Relaxed structures: CuCl

Films of CuCl with (10-10) faces were cut to different thicknesses. Each has the bulk's composition, and bare surfaces. The in-plane lattice was held at the bulk's, and all atoms relaxed.

The (10-10) surface of CuCl (P63mc), 6.6 Å film, relaxed in PBE (Quantum ESPRESSO):
8
Lattice="3.8139 0 0 0 6.3188 0 0 0 17.4229" pbc="T T F"
Cl 1.907 3.194 6.783
Cl 0 6.127 7.226
Cu 1.907 1.075 7.432
Cu 0 3.821 8.046
Cu 0 0.662 9.377
Cu 1.907 4.235 9.991
Cl 0 2.968 10.197
Cl 1.907 0.035 10.64

The (10-10) surface of CuCl (P63mc), 10.0 Å film, relaxed in PBE (Quantum ESPRESSO):
12
Lattice="3.8139 0 0 0 6.3188 0 0 0 20.7402" pbc="T T F"
Cl 1.907 3.2 6.401
Cu 1.907 1.189 7.42
Cl 0 6.13 7.488
Cu 0 3.164 7.714
Cu 0 1.15 9.324
Cl 0 3.335 10.026
Cl 1.907 0.175 10.714
Cu 1.907 4.309 11.416
Cu 1.907 0.004 13.026
Cl 1.907 2.97 13.252
Cu 0 4.348 13.32
Cl 0 0.041 14.339

The (10-10) surface of CuCl (P63mc), 13.3 Å film, relaxed in PBE (Quantum ESPRESSO):
16
Lattice="3.8139 0 0 0 6.3188 0 0 0 24.0574" pbc="T T F"
Cl 1.907 3.095 6.397
Cu 1.907 1.101 7.462
Cl 0 6.032 7.534
Cu 0 3.053 7.703
Cu 0 1.077 9.351
Cl 0 3.299 10.024
Cl 1.907 0.204 10.806
Cu 1.907 4.254 11.115
Cu 1.907 1.094 12.942
Cl 1.907 3.363 13.251
Cl 0 0.14 14.033
Cu 0 4.237 14.706
Cu 0 6.213 16.354
Cl 0 2.873 16.523
Cu 1.907 4.261 16.595
Cl 1.907 6.254 17.661

The (10-10) surface of CuCl (P63mc), 16.6 Å film, relaxed in PBE (Quantum ESPRESSO):
20
Lattice="3.8139 0 0 0 6.3188 0 0 0 27.3746" pbc="T T F"
Cl 1.907 3.037 6.39
Cu 1.907 1.049 7.471
Cl 0 5.981 7.547
Cu 0 3 7.694
Cu 0 1.033 9.359
Cl 0 3.262 10.015
Cl 1.907 0.181 10.828
Cu 1.907 4.232 11.074
Cu 1.907 0.975 13.005
Cl 1.907 3.313 13.219
Cl 0 0.153 14.156
Cu 0 4.135 14.369
Cu 0 1.073 16.301
Cl 0 3.341 16.547
Cl 1.907 0.102 17.36
Cu 1.907 4.193 18.015
Cu 1.907 6.16 19.68
Cl 1.907 2.822 19.827
Cu 0 4.209 19.904
Cl 0 6.196 20.984
